Relaxed structures: PdNiGeSi

In PdNiGeSi, every Ni atom was replaced by Co or Pt. Each began in the structure of PdNiGeSi, and the atoms and the lattice relaxed within its symmetry.

PdPtGeSi (Pmm2), held on the lattice of PdNiGeSi, relaxed in PBEsol (GPAW):
{"group": "Pmm2", "cell": {"a": 3.271, "b": 3.307, "c": 4.973}, "sites": [["Ge", "1a", 0, 0, 0.1552], ["Pd", "1a", 0, 0, 0.6669], ["Pt", "1d", 0.5, 0.5, 0.3404], ["Si", "1d", 0.5, 0.5, 0.8375]]}
